Relaxed structures: Bi2Sb2Te3

In Bi2Sb2Te3, every Bi atom was replaced by As, Y, Mo or La. Each began in the structure of Bi2Sb2Te3, and the atoms and the lattice relaxed within its symmetry.

Bi2Sb2Te3 (R-3m), relaxed in r2SCAN+rVV10 (our DFT code):
{"group": "R-3m", "cell": {"a": 4.376, "c": 42.216}, "sites": [["Bi", "6c", 0, 0, 0.1468], ["Sb", "6c", 0, 0, 0.2878], ["Te", "3a", 0, 0, 0], ["Te", "6c", 0, 0, 0.4183]]}

Bi2Sb2Te3 (R-3m), relaxed in rVV10 (our DFT code):
{"group": "R-3m", "cell": {"a": 4.479, "c": 42.3}, "sites": [["Bi", "6c", 0, 0, 0.1465], ["Sb", "6c", 0, 0, 0.287], ["Te", "3a", 0, 0, 0], ["Te", "6c", 0, 0, 0.4195]]}

Bi2Sb2Te3 (R-3m), relaxed in LDA (CP2K):
{"group": "R-3m", "cell": {"a": 4.357, "c": 40.911}, "sites": [["Bi", "6c", 0, 0, 0.1464], ["Sb", "6c", 0, 0, 0.2869], ["Te", "3a", 0, 0, 0], ["Te", "6c", 0, 0, 0.4204]]}

As2Sb2Te3 (R-3m), relaxed in rVV10 (our DFT code):
{"group": "R-3m", "cell": {"a": 4.242, "c": 41.021}, "sites": [["As", "6c", 0, 0, 0.1521], ["Sb", "6c", 0, 0, 0.2823], ["Te", "3a", 0, 0, 0], ["Te", "6c", 0, 0, 0.4279]]}

Y2Sb2Te3 (R-3m), unstable to distortion according to a learned potential, relaxed in rVV10 (our DFT code):
{"group": "R-3m", "cell": {"a": 4.085, "c": 49.074}, "sites": [["Sb", "6c", 0, 0, 0.291], ["Te", "3a", 0, 0, 0], ["Te", "6c", 0, 0, 0.4304], ["Y", "6c", 0, 0, 0.1355]]}

La2Sb2Te3 (R-3m), unstable to distortion according to a learned potential, relaxed in rVV10 (our DFT code):
{"group": "R-3m", "cell": {"a": 4.147, "c": 48.872}, "sites": [["La", "6c", 0, 0, 0.1362], ["Sb", "6c", 0, 0, 0.2907], ["Te", "3a", 0, 0, 0], ["Te", "6c", 0, 0, 0.4252]]}

La2Sb2Te3 (R-3m), unstable to distortion according to a learned potential, relaxed in LDA (CP2K):
{"group": "R-3m", "cell": {"a": 4.031, "c": 47.039}, "sites": [["La", "6c", 0, 0, 0.1376], ["Sb", "6c", 0, 0, 0.2902], ["Te", "3a", 0, 0, 0], ["Te", "6c", 0, 0, 0.426]]}
